Relaxed structures: CaZn2Sb2

Biaxial strain was applied to CaZn2Sb2 in the (0001) plane. Positive strain is tensile. The atoms and the rest of the lattice relaxed, so that the only stress is the imposed one.

CaZn2Sb2 (P-3m1), -1.5% biaxial strain in the (0001) plane, relaxed in LDA (VASP):
{"group": "P-3m1", "cell": {"a": 4.304, "c": 7.328}, "sites": [["Ca", "1a", 0, 0, 0], ["Sb", "2d", "1/3", "2/3", 0.2553], ["Zn", "2d", "1/3", "2/3", 0.6285]]}

CaZn2Sb2 (P-3m1), +1.5% biaxial strain in the (0001) plane, relaxed in LDA (VASP):
{"group": "P-3m1", "cell": {"a": 4.435, "c": 7.161}, "sites": [["Ca", "1a", 0, 0, 0], ["Sb", "2d", "1/3", "2/3", 0.256], ["Zn", "2d", "1/3", "2/3", 0.6381]]}

CaZn2Sb2 (P-3m1), +3% biaxial strain in the (0001) plane, relaxed in LDA (VASP):
{"group": "P-3m1", "cell": {"a": 4.5, "c": 7.075}, "sites": [["Ca", "1a", 0, 0, 0], ["Sb", "2d", "1/3", "2/3", 0.2565], ["Zn", "2d", "1/3", "2/3", 0.6426]]}

CaZn2Sb2 (P-3m1), +3% biaxial strain in the (0001) plane, other dimensions held, relaxed in LDA (VASP):
{"group": "P-3m1", "cell": {"a": 4.5, "c": 7.243}, "sites": [["Ca", "1a", 0, 0, 0], ["Sb", "2d", "1/3", "2/3", 0.2584], ["Zn", "2d", "1/3", "2/3", 0.639]]}
